Relaxed structures: HfC

Films of HfC with (110) faces were cut to different thicknesses. Each has the bulk's composition, and bare surfaces. The in-plane lattice was held at the bulk's, and all atoms relaxed.

The (110) surface of HfC (Fm-3m), 4.8 Å film, relaxed in LDA (Quantum ESPRESSO):
6
Lattice="3.2364 0 0 0 4.5769 0 0 0 16.2258" pbc="T T F"
C 1.618 0 6.553
Hf 1.618 2.288 6.6
Hf 0 0 8.113
C 0 2.288 8.113
Hf 1.618 2.288 9.626
C 1.618 0 9.673

The (110) surface of HfC (Fm-3m), 14.5 Å film, relaxed in LDA (Quantum ESPRESSO):
18
Lattice="3.2364 0 0 0 4.5769 0 0 0 25.9031" pbc="T T F"
C 1.618 0 6.533
Hf 1.618 2.288 6.607
C 0 2.288 8.026
Hf 0 0 8.075
C 1.618 0 9.709
Hf 1.618 2.288 9.756
Hf 0 0 11.338
C 0 2.288 11.32
C 1.618 0 12.952
Hf 1.618 2.288 12.952
Hf 0 0 14.565
C 0 2.288 14.583
Hf 1.618 2.288 16.147
C 1.618 0 16.194
Hf 0 0 17.828
C 0 2.288 17.877
Hf 1.618 2.288 19.296
C 1.618 0 19.37

The (110) surface of HfC (Fm-3m), 19.4 Å film, relaxed in LDA (Quantum ESPRESSO):
24
Lattice="3.2364 0 0 0 4.5769 0 0 0 30.7418" pbc="T T F"
C 1.618 0 6.533
Hf 1.618 2.288 6.605
C 0 2.288 8.023
Hf 0 0 8.065
C 1.618 0 9.708
Hf 1.618 2.288 9.751
Hf 0 0 11.33
C 0 2.288 11.311
C 1.618 0 12.943
Hf 1.618 2.288 12.956
Hf 0 0 14.56
C 0 2.288 14.558
C 1.618 0 16.183
Hf 1.618 2.288 16.182
Hf 0 0 17.785
C 0 2.288 17.798
C 1.618 0 19.431
Hf 1.618 2.288 19.412
Hf 0 0 20.99
C 0 2.288 21.033
C 1.618 0 22.719
Hf 1.618 2.288 22.677
Hf 0 0 24.137
C 0 2.288 24.208
